Relaxed structures: LiAg3O2

Biaxial strain was applied to LiAg3O2 in the (001) plane. Positive strain is tensile. The atoms and the rest of the lattice relaxed, so that the only stress is the imposed one.

LiAg3O2 (Ibam), -1% biaxial strain in the (001) plane, relaxed in PBE (VASP):
{"group": "Ibam", "cell": {"a": 6.004, "b": 9.905, "c": 5.774}, "sites": [["Ag", "4c", 0, 0, 0], ["Ag", "8e", 0.25, 0.25, 0.25], ["Li", "4b", 0, 0.5, 0.25], ["O", "8j", 0.1806, 0.4038, 0.5]]}

LiAg3O2 (Ibam), +1% biaxial strain in the (001) plane, relaxed in PBE (VASP):
{"group": "Ibam", "cell": {"a": 6.126, "b": 10.105, "c": 5.696}, "sites": [["Ag", "4c", 0, 0, 0], ["Ag", "8e", 0.25, 0.25, 0.25], ["Li", "4b", 0, 0.5, 0.25], ["O", "8j", 0.1851, 0.4042, 0.5]]}

LiAg3O2 (Ibam), +2% biaxial strain in the (001) plane, relaxed in PBE (VASP):
{"group": "Ibam", "cell": {"a": 6.186, "b": 10.205, "c": 5.663}, "sites": [["Ag", "4c", 0, 0, 0], ["Ag", "8e", 0.25, 0.25, 0.25], ["Li", "4b", 0, 0.5, 0.25], ["O", "8j", 0.1873, 0.4042, 0.5]]}

LiAg3O2 (Ibam), +2% biaxial strain in the (001) plane, other dimensions held, relaxed in PBE (VASP):
{"group": "Ibam", "cell": {"a": 6.186, "b": 10.205, "c": 5.733}, "sites": [["Ag", "4c", 0, 0, 0], ["Ag", "8e", 0.25, 0.25, 0.25], ["Li", "4b", 0, 0.5, 0.25], ["O", "8j", 0.1878, 0.4033, 0.5]]}
